Relaxed structures: W2MoS5Te

In W2MoS5Te, every Mo atom was replaced by Ti, V or Re. Each began in the structure of W2MoS5Te, and the atoms and the lattice relaxed within its symmetry.

W2MoS5Te (Cm), relaxed in r2SCAN+D3(BJ):
{"group": "Cm", "cell": {"a": 15.957, "b": 3.233, "c": 7.518, "beta": 114.91}, "sites": [["Mo", "2a", 0.1711, 0.5, 0.3358], ["S", "2a", 0.1087, 0.5, 0.9815], ["S", "2a", 0.1745, 0, 0.5767], ["S", "2a", 0.277, 0, 0.3062], ["S", "2a", 0.3351, 0.5, 0.895], ["S", "2a", 0.4446, 0.5, 0.6406], ["Te", "2a", 0.4914, 0, 0.2719], ["W", "2a", 0.3358, 0, 0.6577], ["W", "2a", 0.4992, 0.5, 0.9911]]}

W2MoS5Te (Cm), relaxed in rVV10:
{"group": "Cm", "cell": {"a": 16.079, "b": 3.283, "c": 7.579, "beta": 114.42}, "sites": [["Mo", "2a", 0.3288, 0, 0.6641], ["S", "2a", 0.0547, 0, 0.3604], ["S", "2a", 0.1655, 0, 0.104], ["S", "2a", 0.2225, 0.5, 0.695], ["S", "2a", 0.3262, 0.5, 0.4222], ["S", "2a", 0.3904, 0, 0.0195], ["Te", "2a", 0.0096, 0.5, 0.7266], ["W", "2a", 0.0007, 0, 0.0091], ["W", "2a", 0.1643, 0.5, 0.3425]]}

W2TiS5Te (Cm), relaxed in r2SCAN+D3(BJ):
{"group": "Cm", "cell": {"a": 15.928, "b": 3.273, "c": 7.443, "beta": 112.6}, "sites": [["S", "2a", 0.0559, 0, 0.3684], ["S", "2a", 0.1694, 0, 0.1023], ["S", "2a", 0.2185, 0.5, 0.6885], ["S", "2a", 0.3234, 0.5, 0.4205], ["S", "2a", 0.3956, 0, 0.0164], ["Te", "2a", 0.0076, 0.5, 0.7316], ["Ti", "2a", 0.3215, 0, 0.6563], ["W", "2a", 0.0103, 0, 0.0262], ["W", "2a", 0.1604, 0.5, 0.3334]]}

W2TiS5Te (Cm), relaxed in rVV10:
{"group": "Cm", "cell": {"a": 16.06, "b": 3.322, "c": 7.508, "beta": 112.2}, "sites": [["S", "2a", 0.1052, 0.5, 0.9835], ["S", "2a", 0.1759, 0, 0.5792], ["S", "2a", 0.2819, 0, 0.3102], ["S", "2a", 0.33, 0.5, 0.8987], ["S", "2a", 0.4447, 0.5, 0.631], ["Te", "2a", 0.4917, 0, 0.2705], ["Ti", "2a", 0.1786, 0.5, 0.3428], ["W", "2a", 0.3393, 0, 0.6664], ["W", "2a", 0.49, 0.5, 0.9743]]}

W2VS5Te (Cm), spin-polarized, relaxed in rVV10:
{"group": "Cm", "cell": {"a": 15.762, "b": 3.284, "c": 7.534, "beta": 112.81}, "sites": [["S", "2a", 0.0528, 0, 0.3619], ["S", "2a", 0.1695, 0, 0.1049], ["S", "2a", 0.2223, 0.5, 0.6911], ["S", "2a", 0.3282, 0.5, 0.432], ["S", "2a", 0.3884, 0, 0.0097], ["Te", "2a", 0.0088, 0.5, 0.7274], ["V", "2a", 0.3256, 0, 0.6614], ["W", "2a", 0.0033, 0, 0.0145], ["W", "2a", 0.1637, 0.5, 0.3406]]}

W2ReS5Te (Cm), relaxed in rVV10:
{"group": "Cm", "cell": {"a": 15.997, "b": 3.295, "c": 7.567, "beta": 114.78}, "sites": [["Re", "2a", 0.1726, 0.5, 0.3359], ["S", "2a", 0.1106, 0.5, 0.9833], ["S", "2a", 0.1726, 0, 0.5732], ["S", "2a", 0.277, 0, 0.305], ["S", "2a", 0.3335, 0.5, 0.898], ["S", "2a", 0.4456, 0.5, 0.638], ["Te", "2a", 0.4899, 0, 0.2741], ["W", "2a", 0.3368, 0, 0.6605], ["W", "2a", 0.4987, 0.5, 0.9884]]}
